Relaxed structures: HgAs2O6

In HgAs2O6, a fraction x of the As atoms was replaced by Sb. Every composition used one cell of 9 atoms with 2 of these sites, and the atoms and the lattice relaxed.

HgSb2O6 (P-31m), relaxed in PBE (VASP):
{"group": "P-31m", "cell": {"a": 5.363, "c": 5.024}, "sites": [["Hg", "1a", 0, 0, 0], ["O", "6k", 0, 0.3717, 0.7198], ["Sb", "2d", "1/3", "2/3", 0.5]]}
